Relaxed structures: ZrCo3B2

A uniaxial stress strained ZrCo3B2 along [11-20]. Positive strain is tensile. The atoms and the rest of the lattice relaxed, so that the only stress is the imposed one.

ZrCo3B2 (P6/mmm), relaxed in PBEsol (our DFT code):
{"group": "P6/mmm", "cell": {"a": 4.813, "c": 3.0}, "sites": [["B", "2c", "1/3", "2/3", 0], ["Co", "3g", 0, 0.5, 0.5], ["Zr", "1a", 0, 0, 0]]}

ZrCo3B2 (P6/mmm), -1% uniaxial strain along [11-20], relaxed in PBEsol (our DFT code):
{"group": "Cmmm", "cell": {"a": 4.764, "b": 8.328, "c": 3.022}, "sites": [["B", "4i", 0, 0.3334, 0], ["Co", "2c", 0, 0.5, 0.5], ["Co", "4f", 0.25, 0.25, 0.5], ["Zr", "2a", 0, 0, 0]]}

ZrCo3B2 (P6/mmm), -1% uniaxial strain along [11-20], relaxed in PBE (VASP):
{"group": "Cmmm", "cell": {"a": 4.817, "b": 8.419, "c": 3.045}, "sites": [["B", "4i", 0, 0.3334, 0], ["Co", "2c", 0, 0.5, 0.5], ["Co", "4f", 0.25, 0.25, 0.5], ["Zr", "2a", 0, 0, 0]]}

ZrCo3B2 (P6/mmm), -1% uniaxial strain along [11-20], relaxed in r2SCAN (our DFT code):
{"group": "Cmmm", "cell": {"a": 4.785, "b": 8.364, "c": 3.029}, "sites": [["B", "4i", 0, 0.3334, 0], ["Co", "2c", 0, 0.5, 0.5], ["Co", "4f", 0.25, 0.25, 0.5], ["Zr", "2a", 0, 0, 0]]}

ZrCo3B2 (P6/mmm), +1% uniaxial strain along [11-20], relaxed in PBEsol (our DFT code):
{"group": "Cmmm", "cell": {"a": 4.861, "b": 8.346, "c": 2.977}, "sites": [["B", "4i", 0, 0.3332, 0], ["Co", "2c", 0, 0.5, 0.5], ["Co", "4f", 0.25, 0.25, 0.5], ["Zr", "2a", 0, 0, 0]]}

ZrCo3B2 (P6/mmm), +1% uniaxial strain along [11-20], relaxed in PBE (VASP):
{"group": "Cmmm", "cell": {"a": 4.914, "b": 8.436, "c": 3.002}, "sites": [["B", "4i", 0, 0.3332, 0], ["Co", "2c", 0, 0.5, 0.5], ["Co", "4f", 0.25, 0.25, 0.5], ["Zr", "2a", 0, 0, 0]]}

ZrCo3B2 (P6/mmm), +1% uniaxial strain along [11-20], relaxed in r2SCAN (our DFT code):
{"group": "Cmmm", "cell": {"a": 4.882, "b": 8.383, "c": 2.986}, "sites": [["B", "4i", 0, 0.3332, 0], ["Co", "2c", 0, 0.5, 0.5], ["Co", "4f", 0.25, 0.25, 0.5], ["Zr", "2a", 0, 0, 0]]}

ZrCo3B2 (P6/mmm), +2% uniaxial strain along [11-20], relaxed in PBEsol (our DFT code):
{"group": "Cmmm", "cell": {"a": 4.909, "b": 8.353, "c": 2.957}, "sites": [["B", "4i", 0, 0.333, 0], ["Co", "2c", 0, 0.5, 0.5], ["Co", "4f", 0.25, 0.25, 0.5], ["Zr", "2a", 0, 0, 0]]}

ZrCo3B2 (P6/mmm), +2% uniaxial strain along [11-20], relaxed in PBE (VASP):
{"group": "Cmmm", "cell": {"a": 4.963, "b": 8.443, "c": 2.982}, "sites": [["B", "4i", 0, 0.333, 0], ["Co", "2c", 0, 0.5, 0.5], ["Co", "4f", 0.25, 0.25, 0.5], ["Zr", "2a", 0, 0, 0]]}

ZrCo3B2 (P6/mmm), +2% uniaxial strain along [11-20], relaxed in r2SCAN (our DFT code):
{"group": "Cmmm", "cell": {"a": 4.93, "b": 8.393, "c": 2.964}, "sites": [["B", "4i", 0, 0.3331, 0], ["Co", "2c", 0, 0.5, 0.5], ["Co", "4f", 0.25, 0.25, 0.5], ["Zr", "2a", 0, 0, 0]]}

ZrCo3B2 (P6/mmm), +2% uniaxial strain along [11-20], other dimensions held, relaxed in PBEsol (our DFT code):
{"group": "Cmmm", "cell": {"a": 4.909, "b": 8.336, "c": 3.0}, "sites": [["B", "4i", 0, 0.333, 0], ["Co", "2c", 0, 0.5, 0.5], ["Co", "4f", 0.25, 0.25, 0.5], ["Zr", "2a", 0, 0, 0]]}

ZrCo3B2 (P6/mmm), +2% uniaxial strain along [11-20], other dimensions held, relaxed in PBE (VASP):
{"group": "Cmmm", "cell": {"a": 4.963, "b": 8.428, "c": 3.024}, "sites": [["B", "4i", 0, 0.333, 0], ["Co", "2c", 0, 0.5, 0.5], ["Co", "4f", 0.25, 0.25, 0.5], ["Zr", "2a", 0, 0, 0]]}

ZrCo3B2 (P6/mmm), +2% uniaxial strain along [11-20], other dimensions held, relaxed in r2SCAN (our DFT code):
{"group": "Cmmm", "cell": {"a": 4.93, "b": 8.372, "c": 3.008}, "sites": [["B", "4i", 0, 0.3332, 0], ["Co", "2c", 0, 0.5, 0.5], ["Co", "4f", 0.25, 0.25, 0.5], ["Zr", "2a", 0, 0, 0]]}
